Relaxed structures from a DFT study of interstitial B in BaTiO3 (R3m)

They can include metastable forms and reference structures, such as a clean host or a free molecule. Learned potentials proposed many of the starting structures, and made any amorphous part.

A periodic cell (BBa12O36Ti12, charge +3), relaxed in r2SCAN:
61
Lattice="-5.6797 6.5584 -4.6628 2.8399 8.198 4.6628 5.6797 6.5584 -4.6628" pbc="T T T"
Ba -0.002 9.821 -6.978
O -2.843 9.792 -6.894
O 2.84 9.796 -6.934
O 1.358 12.287 -6.945
O -0.003 14.726 -6.901
Ti 0.063 13.093 -5.897
Ti -2.954 8.29 -5.802
Ba 2.805 11.483 -4.699
O -2.816 6.494 -4.567
O 2.828 6.528 -4.564
O -1.396 8.991 -4.606
O 1.396 9.032 -4.605
O 4.278 9.003 -4.629
O -0.025 11.432 -4.605
O 1.428 13.878 -4.615
O 2.834 16.349 -4.608
O -4.231 9.04 -4.53
Ba -0.146 16.042 -4.488
O 1.578 18.93 -4.487
Ti -0.023 9.81 -3.644
Ti 5.479 9.835 -3.56
Ti 2.724 14.859 -3.52
Ti 2.845 5.118 -3.34
Ba 5.552 13.321 -2.595
O 1.381 5.658 -2.364
O 4.147 10.564 -2.358
O -1.427 5.711 -2.296
O -0.004 8.143 -2.299
Ba -2.877 8.206 -2.311
Ba 2.795 8.2 -2.314
O -1.519 10.636 -2.307
O 1.385 10.664 -2.259
O -2.848 13.086 -2.254
Ba 0.025 13.128 -2.328
O 1.447 15.521 -2.322
O 4.248 15.604 -2.294
O 4.221 5.754 -2.232
O 2.872 13.036 -2.241
O -1.416 15.585 -2.174
O 6.761 11.053 -1.677
Ti 2.761 11.403 -1.33
Ti 5.652 16.407 -1.278
Ti -0.12 6.636 -1.231
Ti -2.615 11.561 -1.173
B 6.299 11.813 -0.608
O 4.988 12.083 -0.226
O -1.421 7.356 -0.073
Ba 0.007 0.03 0.003
Ba 2.798 4.935 0.035
O 1.422 7.381 0.003
Ba 0.008 9.847 -0.012
O -1.349 12.267 0.015
Ba 2.834 14.769 -0.04
O 0.008 4.848 0.109
O 4.163 7.332 0.115
O 2.842 9.814 0.085
O 1.503 12.303 0.079
Ti 2.771 8.156 1.097
Ti 0.113 13.147 1.1
Ba 2.83 11.446 2.345
O 1.364 9.014 2.383

A periodic cell (BBa12O36Ti12, charge +1), relaxed in r2SCAN:
61
Lattice="-5.6797 6.5584 -4.6628 2.8399 8.198 4.6628 5.6797 6.5584 -4.6628" pbc="T T T"
Ba -0.04 9.832 -6.981
O -2.811 9.781 -6.923
O 2.827 9.817 -6.928
O -1.373 12.336 -6.915
O 1.402 12.353 -6.949
Ti -0.069 13.036 -5.792
Ba 2.79 11.45 -4.809
Ba -2.827 11.441 -4.675
O 2.837 6.524 -4.613
O -2.86 6.582 -4.587
Ba 0 6.56 -4.643
Ba 5.639 6.56 -4.633
O -4.246 9.033 -4.628
O -1.363 9.042 -4.586
O 1.433 9.053 -4.591
O 4.298 9.063 -4.587
O 0.04 11.538 -4.642
O -1.369 13.92 -4.583
O 1.487 13.979 -4.608
O 2.858 16.408 -4.617
Ti 2.807 14.798 -3.605
Ti -2.987 5.009 -3.524
Ti 0.003 9.72 -3.472
Ti 5.725 9.747 -3.547
O 4.401 10.946 -2.567
O 3.123 13.099 -2.528
O -1.393 5.781 -2.262
O 1.464 5.759 -2.321
Ba -2.835 8.204 -2.339
O 0.039 8.239 -2.326
Ba 2.83 8.174 -2.329
O 5.664 8.315 -2.298
O -4.205 10.703 -2.286
O -1.426 10.686 -2.256
O -2.772 13.119 -2.253
Ba 0.02 13.087 -2.314
Ba 5.887 13.236 -2.343
O 1.464 15.52 -2.283
O 4.3 15.599 -2.254
Ba 0.002 3.284 -2.199
B 3.528 11.872 -2.151
O -1.35 15.563 -2.239
O 1.407 10.651 -2.14
Ti -0.054 6.479 -1.155
Ti -2.851 11.451 -1.214
Ti -0.012 16.38 -1.24
Ti 5.653 16.42 -1.237
Ti 2.432 11.241 -0.643
O 0.085 4.973 -0.055
O -1.362 7.436 -0.034
Ba 5.691 9.86 -0.003
O 7.074 12.296 0.042
O 1.518 7.399 0.084
O 2.967 9.681 0.147
Ba -0.116 9.769 0.065
O -1.425 12.335 0.089
O 4.202 12.262 0.132
O 1.305 12.45 0.149
Ti 5.59 13.128 1.093
Ti 2.875 8.084 1.175
O 1.441 9.057 2.409

A periodic cell (BBa12O36Ti12, charge -1), relaxed in r2SCAN:
61
Lattice="-5.6797 6.5584 -4.6628 2.8399 8.198 4.6628 5.6797 6.5584 -4.6628" pbc="T T T"
Ba -0.015 9.844 -6.981
O 1.442 12.257 -6.96
O 0.128 14.632 -6.982
O -2.827 9.834 -6.937
O 2.856 9.822 -6.916
O -1.388 12.305 -6.917
O 1.411 17.226 -6.929
Ti -0.055 13.102 -5.853
Ba 2.741 11.505 -4.737
O 2.838 6.529 -4.598
O -2.835 6.561 -4.589
Ba -0.021 6.568 -4.629
O -4.201 9.027 -4.644
O -1.393 9.049 -4.591
O 1.409 9.044 -4.608
O 4.283 9.044 -4.551
Ba -2.838 11.472 -4.637
O 0.009 11.503 -4.611
O 4.279 13.927 -4.589
O 1.459 13.972 -4.593
O 2.861 16.468 -4.649
O 1.43 18.874 -4.617
Ba 0.113 16.36 -4.491
Ti 5.716 9.693 -3.474
Ti -0.032 9.788 -3.502
Ti 2.814 14.666 -3.426
B 4.275 11.063 -2.552
O 1.436 5.717 -2.352
Ba -0.016 3.283 -2.273
O -1.4 5.778 -2.271
Ba 2.714 8.06 -2.35
Ba -2.815 8.189 -2.278
O 0.001 8.27 -2.312
O -1.429 10.693 -2.285
O -2.828 13.14 -2.294
Ba -0.014 13.101 -2.315
Ba 5.772 13.25 -2.298
O -1.377 15.586 -2.25
O 4.296 15.623 -2.265
O 1.48 10.681 -2.247
O 2.747 13.293 -2.245
O 1.427 15.641 -2.244
O 4.254 10.006 -1.831
Ti -2.878 11.424 -1.165
Ti -0.029 16.416 -1.184
Ti 5.662 16.431 -1.21
Ti -0.064 6.466 -1.109
Ti 2.733 11.409 -1.033
O 0.116 4.967 -0.101
O 4.263 7.424 0.027
Ba -0.038 9.83 0.021
O 4.296 12.268 0.038
Ba 8.502 14.733 0.006
O 1.46 7.418 0.059
O -1.378 12.328 0.059
O 1.402 12.348 0.085
O 2.75 9.85 0.207
Ti 2.838 8.18 1.13
Ti 5.61 13.107 1.123
Ti -0.059 13.162 1.12
O 1.403 9.049 2.456

A periodic cell (BBa12O36Ti12, atomic moments summing to 0.8 μB), relaxed in r2SCAN:
61
Lattice="-5.6797 6.5584 -4.6628 2.8399 8.198 4.6628 5.6797 6.5584 -4.6628" pbc="T T T"
Ba -0.014 9.84 -6.979
O 1.442 12.268 -6.963
O 0.143 14.657 -7.002
O -2.82 9.819 -6.931
O 2.854 9.824 -6.916
O -1.381 12.311 -6.919
O 1.412 17.228 -6.945
Ti -0.07 13.09 -5.843
Ba 2.734 11.496 -4.743
O 2.856 16.468 -4.657
O 2.841 6.528 -4.589
O -2.827 6.552 -4.584
Ba -0.016 6.576 -4.62
O -4.2 9.026 -4.639
O -1.385 9.049 -4.592
O 1.414 9.053 -4.6
O 4.307 9.055 -4.553
Ba -2.822 11.47 -4.641
O 0.011 11.529 -4.626
O 4.281 13.922 -4.585
O 1.465 13.975 -4.586
O 1.429 18.869 -4.624
Ba 0.096 16.363 -4.51
Ti -2.937 4.977 -3.523
Ti 5.783 9.64 -3.515
Ti -0.036 9.776 -3.502
Ti 2.816 14.643 -3.427
B 4.272 11.053 -2.551
Ba -0.015 3.274 -2.265
O 1.44 5.713 -2.338
O -1.391 5.772 -2.263
Ba 2.728 8.073 -2.343
Ba -2.804 8.179 -2.277
O 0.006 8.278 -2.311
O -1.43 10.698 -2.288
Ba -0.038 13.102 -2.313
Ba 5.771 13.253 -2.288
O -1.371 15.589 -2.251
O 4.293 15.622 -2.26
O 1.479 10.707 -2.234
O 2.756 13.267 -2.238
O 1.429 15.628 -2.247
O 4.256 10.027 -1.834
Ti -2.883 11.407 -1.171
Ti -0.009 16.393 -1.208
Ti 5.655 16.432 -1.223
Ti -0.061 6.45 -1.107
Ti 2.663 11.438 -0.97
O 0.122 4.958 -0.076
O 4.264 7.438 0.017
Ba -0.056 9.821 0.031
O 4.28 12.28 0.035
Ba 8.498 14.728 0.002
O 1.462 7.424 0.058
O -1.382 12.329 0.064
O 1.404 12.344 0.086
O 2.734 9.886 0.193
Ti 2.832 8.168 1.129
Ti 5.603 13.106 1.112
O 2.849 6.605 2.35
O 1.404 9.052 2.448

A periodic cell (BBa12O36Ti12, charge -1), relaxed in r2SCAN:
61
Lattice="-5.6797 6.5584 -4.6628 2.8399 8.198 4.6628 5.6797 6.5584 -4.6628" pbc="T T T"
Ba 0.022 13.179 -9.281
O -2.764 9.823 -6.939
O 1.497 12.303 -6.943
O -1.34 12.355 -6.909
O 0.067 14.763 -6.926
O 1.5 17.259 -6.881
Ba 0.04 9.984 -6.812
Ti 2.778 8.254 -5.815
Ti -0.03 13.168 -5.805
B 3.233 16.242 -4.89
O -2.824 6.512 -4.564
Ba 0.017 6.586 -4.583
O 2.859 6.606 -4.601
O -4.208 9.036 -4.591
O 1.519 9.023 -4.648
O 4.344 9.048 -4.587
O -1.339 9.054 -4.588
Ba -2.822 11.503 -4.646
O 0.103 11.534 -4.61
Ba 2.87 11.499 -4.637
O -1.335 13.959 -4.628
O 1.513 14.011 -4.579
O 2.317 16.705 -4.123
Ti 2.817 4.989 -3.527
Ti 5.687 9.86 -3.531
Ti -0.066 9.915 -3.437
Ti 2.784 14.725 -3.377
Ba -2.83 8.142 -2.418
O -1.293 10.763 -2.426
O -2.768 3.27 -2.262
Ba 0.031 3.313 -2.3
O -1.326 5.746 -2.268
O 1.521 5.737 -2.301
Ba 2.854 8.221 -2.307
O 1.51 10.689 -2.27
O 4.312 10.678 -2.286
Ba 0.019 13.137 -2.293
Ba 5.695 13.144 -2.302
O -2.75 13.185 -2.32
O -1.353 15.62 -2.26
O 4.312 15.619 -2.286
O 0.042 8.225 -2.249
O 2.919 13.097 -2.246
O 1.41 15.507 -2.111
Ti 2.842 11.491 -1.175
Ti 0.024 16.436 -1.224
Ti -0.05 6.605 -1.137
Ti -2.922 11.616 -1.144
Ba 0.19 9.866 0.047
O 2.89 9.866 0.049
Ba 5.547 9.855 -0.01
O 1.463 12.311 0.049
O 7.113 12.488 0.019
O 0.106 4.878 0.073
O -1.274 7.221 0.069
O 1.523 7.403 0.062
O -1.376 12.288 0.083
O 4.323 12.339 0.068
Ti -0.021 13.133 1.145
Ti 2.804 8.203 1.211
O 1.498 9.019 2.365

A periodic cell (BBa26O78Ti26, charge +3), relaxed in r2SCAN:
131
Lattice="-2.8399 11.4772 -4.6628 -8.5196 -1.6396 -9.3255 -5.6797 6.5584 9.3255" pbc="T T T"
O -9.933 4.113 -11.56
O -10.008 9.039 -11.569
Ti -11.301 9.901 -10.522
Ba -8.515 -1.584 -9.317
Ba -8.564 8.222 -9.341
O -7.207 10.707 -9.283
O -8.538 3.253 -9.231
O -9.978 5.762 -9.223
O -11.385 8.176 -9.229
O -12.824 10.682 -9.22
O -9.977 10.669 -9.245
Ti -8.542 1.653 -8.255
Ti -11.399 6.563 -8.254
Ti -8.568 11.55 -8.237
Ba -5.779 10.094 -7.235
Ba -8.581 4.88 -6.985
O -7.216 7.285 -6.992
Ba -11.382 9.85 -6.98
O -8.543 -0.026 -6.895
O -9.999 2.477 -6.898
O -7.1 2.47 -6.917
O -11.386 4.9 -6.895
O -5.681 4.9 -6.889
O -9.956 7.403 -6.894
O -8.503 9.78 -6.869
O -12.786 12.323 -6.877
O -9.982 12.303 -6.922
Ti -8.59 8.142 -5.96
Ti -5.712 3.233 -5.936
Ti -11.4 3.299 -5.913
Ti -11.383 13.126 -5.908
B -5.089 8.556 -5.235
O -6.399 8.815 -4.864
Ba -8.571 1.659 -4.659
Ba -11.379 6.578 -4.661
Ba -8.533 11.515 -4.652
O -5.733 1.623 -4.59
O -7.196 4.049 -4.555
O -9.958 4.131 -4.564
O -4.215 4.058 -4.55
O -8.513 6.547 -4.557
O -12.701 9.041 -4.567
Ba -14.172 11.461 -4.645
O -11.341 11.451 -4.562
O -15.586 13.925 -4.604
O -9.921 13.944 -4.569
O -12.8 13.953 -4.555
Ba -5.783 6.182 -4.489
O -9.848 9.044 -4.542
O -4.13 9.111 -4.45
O -5.701 11.463 -4.531
Ti -8.599 4.91 -3.554
Ti -2.826 4.93 -3.572
Ti -11.335 9.852 -3.576
Ti -14.117 14.806 -3.532
Ti -5.679 10.07 -3.289
O -4.293 0.878 -2.255
Ba -11.347 3.304 -2.335
Ba -5.7 3.269 -2.297
Ba -14.199 8.213 -2.335
Ba -8.526 8.191 -2.3
Ba -2.832 8.192 -2.284
O -7.14 10.614 -2.313
Ba -11.375 13.132 -2.323
Ba -5.709 13.194 -2.294
O -12.803 15.574 -2.253
O -8.549 3.257 -2.231
O -2.842 3.267 -2.215
O -9.98 5.745 -2.245
O -4.304 5.75 -2.217
O -12.775 5.762 -2.244
O -7.103 5.752 -2.195
O -11.351 8.171 -2.239
O -5.694 8.184 -2.223
O -12.811 10.674 -2.245
O -9.933 10.694 -2.194
O -4.303 10.699 -2.208
O -14.218 13.09 -2.237
O -8.537 13.087 -2.204
Ti -11.374 6.585 -1.254
Ti -14.225 11.473 -1.269
Ti -2.845 1.692 -1.233
Ti -5.694 6.592 -1.229
Ti -8.651 11.571 -1.127
Ba -8.514 4.934 -0.009
Ba -2.861 4.936 0.005
Ba -11.384 9.834 0.004
Ba -8.544 14.799 0.017
O -4.291 2.484 0.108
O -1.419 2.475 0.092
O -11.37 4.878 0.102
O -5.695 4.894 0.119
O -12.819 7.396 0.083
O -9.927 7.395 0.074
O -7.134 7.408 0.11
O -4.257 7.398 0.092
O -8.534 9.819 0.104
Ba -5.705 9.852 0.059
O -12.77 12.294 0.068
O -7.088 12.292 0.08
O -5.714 14.734 0.115
O -9.924 12.341 0.154
O -11.373 14.711 0.15
Ti -5.692 3.299 1.078
Ti -8.539 8.217 1.067
Ti -11.56 13.121 1.125
Ti -5.691 13.107 1.07
Ba -11.367 6.572 2.314
Ba -5.694 6.578 2.334
O -7.166 4.107 2.426
O -8.544 6.524 2.41
O -9.989 9.015 2.417
O -4.303 9.041 2.424
O -7.1 9.054 2.439
Ba -8.543 11.464 2.374
O -5.697 11.464 2.438
O -7.22 13.914 2.394
O -8.514 16.368 2.432
O -4.28 4.121 2.451
O -10.299 14.362 3.022
Ti -8.503 4.961 3.389
Ti -5.701 9.852 3.416
Ti -8.306 14.857 3.518
O -7.089 5.773 4.7
Ba -8.529 8.236 4.653
O -4.298 5.772 4.762
O -5.684 8.185 4.762
O -7.103 10.675 4.771
O -8.527 13.079 4.766
Ti -5.663 6.596 5.744
O -7.15 7.412 7.087

A periodic cell (BBa26O78Ti26, charge +1), relaxed in r2SCAN:
131
Lattice="-2.8399 11.4772 -4.6628 -8.5196 -1.6396 -9.3255 -5.6797 6.5584 9.3255" pbc="T T T"
O -9.952 9.418 -11.7
O -9.927 4.073 -11.554
Ti -11.487 9.968 -10.476
O -11.331 8.196 -9.285
Ba -8.527 8.211 -9.318
O -12.779 10.684 -9.269
O -7.136 10.659 -9.253
O -8.553 3.306 -9.214
O -9.996 5.735 -9.197
O -9.932 10.696 -9.244
O -14.204 13.098 -9.213
Ti -11.363 6.558 -8.254
Ti -8.55 1.605 -8.195
Ti -8.538 11.494 -8.224
Ba -8.532 4.936 -6.972
Ba -11.354 9.825 -6.994
Ba -5.689 9.838 -7.006
O -8.595 0.107 -6.888
O -9.988 2.527 -6.892
O -7.069 2.546 -6.873
O -11.389 4.921 -6.888
O -5.667 4.949 -6.882
O -12.8 7.388 -6.915
O -9.92 7.402 -6.901
O -7.122 7.401 -6.898
O -8.518 9.808 -6.901
O -12.729 12.277 -6.941
O -9.913 12.273 -6.919
Ti -11.331 13.097 -5.959
Ti -11.377 3.312 -5.915
Ti -5.675 3.374 -5.881
Ti -8.531 8.199 -5.913
Ba -8.529 1.702 -4.654
Ba -11.36 6.556 -4.654
Ba -14.185 11.275 -4.723
Ba -8.515 11.472 -4.656
O -12.604 13.9 -4.725
O -4.257 4.131 -4.555
O -7.112 4.157 -4.566
O -8.528 6.546 -4.55
Ba -5.68 6.588 -4.65
O -12.742 8.998 -4.567
O -9.947 9.019 -4.564
O -7.065 9.036 -4.563
O -4.257 9.042 -4.556
O -11.347 11.417 -4.573
O -5.698 11.453 -4.561
O -15.523 13.788 -4.586
O -9.88 13.934 -4.581
O -5.676 1.635 -4.537
O -9.92 4.137 -4.547
Ti -8.516 4.935 -3.565
Ti -2.847 4.917 -3.574
Ti -11.344 9.819 -3.585
Ti -5.7 9.835 -3.576
Ti -13.985 14.053 -3.548
B -14.75 15.889 -3.394
O -8.478 3.242 -2.281
Ba -11.358 3.301 -2.315
Ba -5.685 3.295 -2.324
Ba -14.221 8.165 -2.333
Ba -8.52 8.197 -2.32
Ba -2.864 8.195 -2.312
Ba -11.254 13.05 -2.284
Ba -5.727 13.152 -2.333
O -12.711 15.466 -2.262
O -4.245 0.827 -2.24
O -2.865 3.256 -2.242
O -9.989 5.748 -2.174
O -12.766 5.775 -2.208
O -7.087 5.766 -2.226
O -4.286 5.771 -2.233
O -11.362 8.206 -2.235
O -5.677 8.188 -2.234
O -12.811 10.652 -2.229
O -9.898 10.66 -2.227
O -7.102 10.669 -2.233
O -4.198 10.716 -2.239
O -8.517 13.083 -2.23
O -14.257 13.018 -2.059
Ti -2.887 1.66 -1.254
Ti -11.391 6.629 -1.242
Ti -5.689 6.564 -1.242
Ti -14.207 11.306 -1.161
Ti -8.5 11.459 -1.233
Ba -0.149 0.042 -0.058
Ba -8.543 4.917 0.016
Ba -2.873 4.916 0.016
Ba -5.68 9.842 0.005
Ba -11.348 9.854 0.029
Ba -8.535 14.765 0
O -4.28 2.479 0.089
O -1.417 2.502 0.092
O -5.697 4.902 0.091
O -9.919 7.44 0.108
O -7.128 7.397 0.092
O -4.249 7.407 0.091
O -12.848 7.506 0.092
O -8.497 9.831 0.096
O -12.737 12.299 0.124
O -9.952 12.316 0.101
O -7.057 12.315 0.087
O -11.357 14.735 0.098
O -11.555 5.216 0.248
Ti -5.701 3.286 1.08
Ti -8.507 8.207 1.08
Ti -11.369 13.12 1.089
Ti -5.734 13.169 1.119
Ba -5.7 6.539 2.331
Ba -8.516 11.475 2.331
O -7.116 4.099 2.42
O -4.244 4.127 2.436
O -8.544 6.517 2.413
O -7.077 9.006 2.421
O -9.947 9.1 2.449
O -5.673 11.415 2.412
O -7.087 13.919 2.399
O -9.889 13.961 2.44
Ba -11.321 6.818 2.452
O -8.49 16.364 2.454
Ti -8.564 4.884 3.395
Ti -5.676 9.781 3.401
Ti -8.514 14.75 3.432
Ba -8.52 8.192 4.669
O -5.679 8.168 4.745
O -7.064 5.749 4.77
O -4.28 5.756 4.782
O -7.14 10.649 4.757
O -8.512 13.076 4.759
Ti -5.691 6.551 5.74
O -7.148 7.4 7.081

A periodic cell (BBa26O78Ti26, charge -1), relaxed in r2SCAN:
131
Lattice="-2.8399 11.4772 -4.6628 -8.5196 -1.6396 -9.3255 -5.6797 6.5584 9.3255" pbc="T T T"
O -9.946 4.112 -11.566
O -9.945 8.969 -11.541
Ti -11.385 9.739 -10.48
O -8.415 3.311 -9.405
Ba -8.548 8.165 -9.283
O -9.968 5.725 -9.216
O -11.369 8.227 -9.244
O -12.827 10.688 -9.219
O -9.905 10.655 -9.181
O -7.12 10.655 -9.184
Ti -8.518 11.442 -8.179
Ti -8.486 1.438 -8.107
Ti -11.399 6.45 -8.116
B -9.937 2.84 -7.182
O -8.413 -0.132 -6.938
O -7.135 2.439 -6.859
O -5.707 4.864 -6.861
Ba -8.465 5.045 -6.942
O -11.476 5.08 -6.887
O -9.922 7.419 -6.877
O -7.124 7.406 -6.865
Ba -11.385 9.819 -6.948
O -8.515 9.821 -6.861
Ba -5.694 9.818 -6.942
O -12.768 12.286 -6.839
O -9.956 12.29 -6.83
O -10.004 1.82 -6.422
Ti -5.724 3.251 -5.858
Ti -8.569 8.229 -5.841
Ti -11.401 13.085 -5.811
Ti -11.493 3.214 -5.66
O -9.948 4.061 -4.559
Ba -5.712 6.529 -4.623
Ba -11.383 6.562 -4.604
O -9.949 9.013 -4.561
Ba -2.848 11.423 -4.608
Ba -14.22 11.46 -4.593
Ba -8.552 11.459 -4.61
O -5.683 1.595 -4.52
O -7.141 4.086 -4.527
O -4.264 4.089 -4.531
O -8.542 6.499 -4.538
O -12.776 9.017 -4.542
O -7.098 9.005 -4.529
O -4.309 9.001 -4.521
O -11.35 11.44 -4.546
O -5.703 11.415 -4.529
O -15.625 13.928 -4.543
O -12.791 13.927 -4.547
O -9.925 13.941 -4.507
Ba -8.439 1.572 -4.449
Ti -2.861 4.911 -3.555
Ti -8.575 4.894 -3.521
Ti -11.431 9.826 -3.493
Ti -5.698 9.784 -3.538
Ti -14.247 14.676 -3.464
Ba -5.711 3.26 -2.283
Ba -14.218 8.18 -2.271
Ba -8.567 8.169 -2.295
Ba -2.848 8.167 -2.264
O -12.765 10.672 -2.291
Ba -5.794 12.948 -2.293
O -14.189 13.14 -2.267
Ba -11.393 13.095 -2.283
O -4.238 0.817 -2.187
O -8.53 3.23 -2.197
O -2.86 3.229 -2.191
Ba -11.376 3.265 -2.22
O -12.782 5.729 -2.211
O -9.966 5.71 -2.234
O -7.105 5.735 -2.196
O -4.329 5.741 -2.213
O -11.359 8.155 -2.234
O -5.718 8.157 -2.21
O -9.939 10.649 -2.192
O -7.167 10.619 -2.18
O -4.258 10.637 -2.208
O -8.542 13.064 -2.181
O -12.748 15.589 -2.194
Ti -2.861 1.624 -1.189
Ti -11.414 6.517 -1.164
Ti -5.721 6.556 -1.211
Ti -8.566 11.436 -1.189
Ti -14.236 11.367 -1.12
Ba -2.925 4.927 -0.053
Ba -8.557 4.893 0.039
Ba -11.387 9.808 0.043
O -4.297 2.453 0.141
O -11.363 4.888 0.11
O -5.7 4.874 0.144
O -12.742 7.366 0.055
O -9.914 7.372 0.125
O -7.137 7.379 0.133
O -4.275 7.396 0.1
O -8.548 9.798 0.143
Ba -5.694 9.812 0.053
O -12.756 12.328 0.115
O -9.981 12.294 0.141
O -7.104 12.284 0.149
O -11.362 14.729 0.133
Ba -8.564 14.724 0.067
O -1.407 2.455 0.163
O -5.814 14.741 0.271
Ti -5.699 3.265 1.138
Ti -8.543 8.176 1.126
Ti -11.376 13.125 1.134
Ti -5.717 13.08 1.154
Ba -11.351 6.507 2.379
Ba -5.706 6.548 2.38
O -4.329 9.075 2.441
Ba -8.556 11.451 2.38
O -7.119 4.102 2.48
O -4.231 4.096 2.483
O -8.526 6.525 2.468
O -10.004 9.004 2.465
O -7.109 9.024 2.465
O -5.713 11.456 2.469
O -9.946 13.927 2.464
O -7.165 13.906 2.508
O -8.543 16.348 2.462
Ti -8.53 4.903 3.461
Ti -5.707 9.82 3.46
Ti -8.534 14.729 3.464
Ba -8.545 8.191 4.707
O -7.094 5.749 4.808
O -4.317 5.788 4.797
O -5.714 8.181 4.791
O -7.155 10.664 4.795
O -8.565 13.076 4.796
Ti -5.724 6.565 5.815
O -7.129 7.381 7.141

A periodic cell (BBa12O36Ti12, charge +3), relaxed in r2SCAN:
61
Lattice="-5.6797 6.5584 -4.6628 2.8399 8.198 4.6628 5.6797 6.5584 -4.6628" pbc="T T T"
Ba 0.039 9.833 -6.963
O 2.845 9.808 -6.952
O 1.394 12.321 -6.911
O -0.01 14.722 -6.91
O 1.43 17.238 -6.91
O -2.827 9.818 -6.812
O -1.407 12.311 -6.795
Ti 0.145 13.204 -5.812
Ba 2.838 11.47 -4.689
O -2.842 6.55 -4.606
O -4.277 8.994 -4.579
O -1.385 9.011 -4.579
O 1.421 8.973 -4.625
O 4.251 8.956 -4.621
O 0.018 11.424 -4.568
O -1.421 13.97 -4.557
O 1.427 13.95 -4.605
O 2.802 16.411 -4.555
Ba -2.825 11.474 -4.451
Ti 0.028 9.801 -3.636
Ti 5.666 9.805 -3.598
Ti 2.814 14.859 -3.48
Ti 2.866 4.915 -2.823
Ba 5.689 13.116 -2.717
O -1.398 5.748 -2.301
Ba -2.855 8.223 -2.325
O 0.017 8.163 -2.297
Ba 2.853 8.234 -2.32
O 1.457 10.651 -2.277
O 4.238 10.663 -2.301
Ba 0.005 13.1 -2.339
O 2.855 13.088 -2.301
O 1.423 15.571 -2.269
O 4.27 15.563 -2.319
O 1.408 5.737 -2.178
O -1.454 10.671 -2.227
O -2.855 13.092 -2.231
O -1.378 15.606 -2.229
Ti -0.144 6.642 -1.263
Ti -2.813 11.459 -1.272
Ti 2.828 11.451 -1.348
Ti 5.717 16.43 -1.304
Ti -0.037 16.261 -1.116
B 5.65 13.108 -0.233
O 4.469 12.418 -0.06
O -0.014 4.819 0.029
O -1.433 7.395 -0.036
O 1.488 7.429 0.024
Ba 0.016 9.854 -0.042
Ba 5.673 9.857 0.005
O 6.839 12.436 0.012
O 5.657 14.477 -0.034
Ba 2.85 14.737 -0.016
Ba 8.504 14.735 0.007
O 2.882 9.868 0.07
O -1.432 12.322 0.1
O 1.397 12.331 0.066
Ti 2.867 8.222 1.051
Ti 0.003 13.071 1.076
Ba 2.821 11.453 2.329
O 1.38 9.031 2.385

A periodic cell (BBa12O36Ti12, charge -1), relaxed in r2SCAN:
61
Lattice="-5.6797 6.5584 -4.6628 2.8399 8.198 4.6628 5.6797 6.5584 -4.6628" pbc="T T T"
O 1.38 12.321 -6.969
O -2.832 9.843 -6.947
O 0.054 14.756 -6.869
O 1.428 17.241 -6.93
O 3.527 9.923 -6.204
Ti 0.093 13.141 -5.867
Ti 2.895 8.094 -5.754
Ba 0.006 6.554 -4.658
O -2.882 6.691 -4.653
Ba 0.015 16.382 -4.665
O 2.764 6.478 -4.59
O -1.397 9.035 -4.621
O 1.397 9.016 -4.613
O -0.018 11.451 -4.62
O 1.37 13.912 -4.641
O 4.21 13.947 -4.614
O 2.843 16.434 -4.623
Ba 2.799 11.602 -4.501
O 4.332 8.817 -4.334
Ti 0.034 9.824 -3.566
Ti 5.674 9.786 -3.553
Ti 2.921 14.784 -3.455
Ba -0.009 13.109 -2.4
B 5.467 18.023 -2.437
O 1.375 5.74 -2.263
O 4.226 5.742 -2.313
O -1.415 5.809 -2.326
Ba -2.832 8.22 -2.323
O -0.008 8.176 -2.285
Ba 2.817 8.181 -2.266
O 1.395 10.649 -2.29
O -1.467 10.677 -2.291
Ba 5.682 13.086 -2.332
O 4.184 15.457 -2.299
O -1.392 15.601 -2.279
O 1.394 15.594 -2.3
Ba 2.742 18.043 -2.341
O 4.219 10.673 -2.248
O 2.786 13.101 -2.248
Ti -0.06 6.49 -1.259
Ti -2.836 11.438 -1.237
Ti 2.89 11.462 -1.176
Ti 0.011 16.384 -1.236
Ba -0.009 9.775 -0.075
O -1.438 12.406 -0.087
O -0.055 4.893 0.046
Ba 2.833 4.917 -0.001
O 4.223 12.269 0.023
O 7.055 12.32 0.048
O 1.395 2.503 0.056
O 1.419 7.388 0.077
O 4.204 7.399 0.058
O 2.802 9.83 0.055
O 1.349 12.318 0.06
Ti -0.045 13.2 0.917
Ti 2.814 8.142 1.103
Ti 5.751 13.132 1.151
O 2.807 6.566 2.35
Ba 3.017 11.456 2.274
O 1.378 9.016 2.407
Ba 2.835 8.194 4.646

A periodic cell (BBa12O36Ti12, charge +3), relaxed in HSE06:
61
Lattice="-5.6797 6.5584 -4.6628 2.8399 8.198 4.6628 5.6797 6.5584 -4.6628" pbc="T T T"
Ba 0.007 9.819 -6.979
O -2.839 9.784 -6.856
O 2.838 9.774 -6.927
O 1.333 12.295 -6.931
O -0.007 14.705 -6.888
Ti 0.064 13.099 -5.938
Ti -2.949 8.301 -5.835
Ba 2.796 11.485 -4.724
O -2.805 6.471 -4.554
O -1.387 8.99 -4.596
O 1.379 9.039 -4.598
O 4.285 9.002 -4.639
O -0.031 11.423 -4.598
O 1.43 13.888 -4.607
O 2.84 16.327 -4.583
O 2.829 6.538 -4.523
O -4.244 9.039 -4.513
Ba -0.165 16.044 -4.511
O 1.603 18.962 -4.439
Ti -0.018 9.82 -3.684
Ti 5.483 9.82 -3.611
Ti 2.706 14.868 -3.552
Ti 2.847 5.166 -3.339
Ba 5.537 13.296 -2.599
O 1.385 5.652 -2.361
O 4.133 10.545 -2.353
Ba 0.032 13.132 -2.356
O -1.425 5.708 -2.285
O -0.014 8.12 -2.287
Ba -2.877 8.201 -2.328
Ba 2.785 8.212 -2.328
O -1.553 10.643 -2.289
O 1.382 10.661 -2.251
O 1.444 15.521 -2.328
O 4.261 15.589 -2.282
O 4.211 5.767 -2.213
O 2.87 13.001 -2.224
O -2.83 13.091 -2.236
O -1.389 15.609 -2.158
O 6.786 11.09 -1.617
Ti 2.768 11.385 -1.373
Ti -0.149 6.639 -1.262
Ti 5.654 16.401 -1.326
Ti -2.606 11.605 -1.187
B 6.333 11.84 -0.558
O 5.027 12.098 -0.19
O -1.421 7.342 -0.066
Ba 2.832 14.779 -0.058
Ba 0.023 0.04 -0.016
Ba 2.804 4.935 0.03
O 1.426 7.379 0.02
Ba -0.005 9.835 -0.033
O -1.333 12.263 0.016
O 0 4.821 0.124
O 4.147 7.351 0.14
O 2.83 9.794 0.1
O 1.491 12.306 0.097
Ti 2.756 8.154 1.049
Ti 0.13 13.133 1.048
Ba 2.83 11.445 2.325
O 1.346 9.005 2.394
